In5Te3S2 (I4/mmm)

The starting structure is that of InTe (Fm-3m), with 2/5 of the Te replaced by S in one ordered arrangement.

We optimised the atoms and lattice with plane-wave PBEsol in VASP, keeping the symmetry. For comparison we relaxed it with the machine-learned potential PET-MAD-S 1.6.

Computing times, on virtual CPUs of a shared server
Method | k-points | One run
PBEsol (VASP) | 8×8×8 | 2.4 min on 6 CPUs
PET-MAD-S 1.6 | n/a | under 1 s on 1 CPU
One run is the wall time to compute the 10-atom cell from scratch, at fixed geometry with those k-points, plus any analysis of its bands, orbitals and charges, which differs between methods.

A machine-learned potential finds that this structure, once disturbed, distorts and gains at least 18 meV per atom. The density of states is a broadened average over interpolated bands, and can be 20% or more from the value at the Fermi level itself. The formation energy's elemental references include the S8 molecule.

Formation energy (eV/atom): PBEsol gives −0.311, PET-MAD-S 1.6 gives −0.442
Volume per atom (Å³): PBEsol gives 26.56, PET-MAD-S 1.6 gives 27.28
Density of states at E_F (states/eV per atom): PBEsol gives 0.40

It has no band gap in PBEsol, and the states at the Fermi level are mainly In s and Te p.

At 0 K, PET-MAD-S 1.6 finds it unstable, with imaginary vibration at the zone centre (down to 63i cm⁻¹).

data_In5Te3S2
_symmetry_space_group_name_H-M 'I4/mmm'
_symmetry_Int_Tables_number 139
_cell_length_a 4.23
_cell_length_b 4.23
_cell_length_c 29.687
_cell_angle_alpha 90
_cell_angle_beta 90
_cell_angle_gamma 90
loop_
_atom_site_label
_atom_site_fract_x
_atom_site_fract_y
_atom_site_fract_z
S1 0 0 0.4019
In1 0 0 0.1004
In2 0 0 0.3126
In3 0 0 0.5
Te1 0 0 0.2012
Te2 0 0 0